Relaxed structures: BaMg2Ag4

In BaMg2Ag4, every Ba atom was replaced by Ca or Eu. Each began in the structure of BaMg2Ag4, and the atoms and the lattice relaxed within its symmetry.

BaMg2Ag4 (I4/mmm), relaxed in PBEsol+D3 (GPAW):
{"group": "I4/mmm", "cell": {"a": 7.223, "c": 5.691}, "sites": [["Ag", "8h", 0.1914, 0.1914, 0.5], ["Ba", "2a", 0, 0, 0], ["Mg", "4d", 0, 0.5, 0.25]]}

BaMg2Ag4 (I4/mmm), relaxed in TM (VASP):
{"group": "I4/mmm", "cell": {"a": 7.294, "c": 5.713}, "sites": [["Ag", "8h", 0.1919, 0.1919, 0.5], ["Ba", "2a", 0, 0, 0], ["Mg", "4d", 0, 0.5, 0.25]]}

CaMg2Ag4 (I4/mmm), relaxed in PBEsol+D3 (GPAW):
{"group": "I4/mmm", "cell": {"a": 7.007, "c": 5.528}, "sites": [["Ag", "8h", 0.196, 0.196, 0.5], ["Ca", "2a", 0, 0, 0], ["Mg", "4d", 0, 0.5, 0.25]]}

EuMg2Ag4 (I4/mmm), spin-polarized, relaxed in r2SCAN (VASP):
{"group": "I4/mmm", "cell": {"a": 7.163, "c": 5.639}, "sites": [["Ag", "8h", 0.1944, 0.1944, 0.5], ["Eu", "2a", 0, 0, 0], ["Mg", "4d", 0, 0.5, 0.25]]}

CaMg2Ag4 (I4/mmm), held on the lattice of BaMg2Ag4, relaxed in PBEsol (VASP):
{"group": "I4/mmm", "cell": {"a": 7.254, "c": 5.728}, "sites": [["Ag", "8h", 0.1938, 0.1938, 0.5], ["Ca", "2a", 0, 0, 0], ["Mg", "4d", 0, 0.5, 0.25]]}

CaMg2Ag4 (I4/mmm), held on the lattice of BaMg2Ag4, relaxed in r2SCAN (VASP):
{"group": "I4/mmm", "cell": {"a": 7.342, "c": 5.8}, "sites": [["Ag", "8h", 0.1938, 0.1938, 0.5], ["Ca", "2a", 0, 0, 0], ["Mg", "4d", 0, 0.5, 0.25]]}
